Relaxed structures: BiVO4

In BiVO4, a fraction x of the V atoms was replaced by Sb. Every composition used one cell of 12 atoms with 2 of these sites, and the atoms and the lattice relaxed.

BiVO4 (I41/a), relaxed in vdW-DF2 (SIESTA):
{"group": "I4_1/a", "origin": 2, "cell": {"a": 5.279, "c": 12.124}, "sites": [["Bi", "4a", 0, 0.25, 0.125], ["O", "16f", 0.1363, 0.002, 0.7026], ["V", "4b", 0, 0.25, 0.625]]}

Bi2VSbO8 (I-4), relaxed in LDA (VASP):
{"group": "I-4", "cell": {"a": 5.205, "c": 11.31}, "sites": [["Bi", "2a", 0, 0, 0], ["Bi", "2d", 0, 0.5, 0.75], ["O", "8g", 0.1633, 0.2738, 0.1667], ["O", "8g", 0.1643, 0.7336, 0.586], ["Sb", "2b", 0, 0, 0.5], ["V", "2c", 0, 0.5, 0.25]]}

Bi2VSbO8 (I-4), relaxed in r2SCAN+D3(BJ) (our DFT code):
{"group": "I-4", "cell": {"a": 5.23, "c": 11.478}, "sites": [["Bi", "2a", 0, 0, 0], ["Bi", "2d", 0, 0.5, 0.75], ["O", "8g", 0.1577, 0.7297, 0.1686], ["O", "8g", 0.1591, 0.266, 0.584], ["Sb", "2b", 0, 0, 0.5], ["V", "2c", 0, 0.5, 0.25]]}

Bi2VSbO8 (I-4), relaxed in vdW-DF2 (SIESTA):
{"group": "I-4", "cell": {"a": 5.427, "c": 12.058}, "sites": [["Bi", "2a", 0, 0, 0], ["Bi", "2d", 0, 0.5, 0.75], ["O", "8g", 0.1534, 0.2709, 0.1706], ["O", "8g", 0.1593, 0.7304, 0.5838], ["Sb", "2b", 0, 0, 0.5], ["V", "2c", 0, 0.5, 0.25]]}

BiSbO4 (I41/a), unstable to distortion according to a learned potential, relaxed in LDA (VASP):
{"group": "I4_1/a", "origin": 2, "cell": {"a": 5.301, "c": 11.21}, "sites": [["Bi", "4a", 0, 0.25, 0.125], ["O", "16f", 0.1859, 0.0077, 0.7163], ["Sb", "4b", 0, 0.25, 0.625]]}

BiSbO4 (I41/a), unstable to distortion according to a learned potential, relaxed in vdW-DF2 (SIESTA):
{"group": "I4_1/a", "origin": 2, "cell": {"a": 5.536, "c": 12.021}, "sites": [["Bi", "4b", 0, 0.25, 0.625], ["O", "16f", 0.1775, 0.4996, 0.2125], ["Sb", "4a", 0, 0.25, 0.125]]}
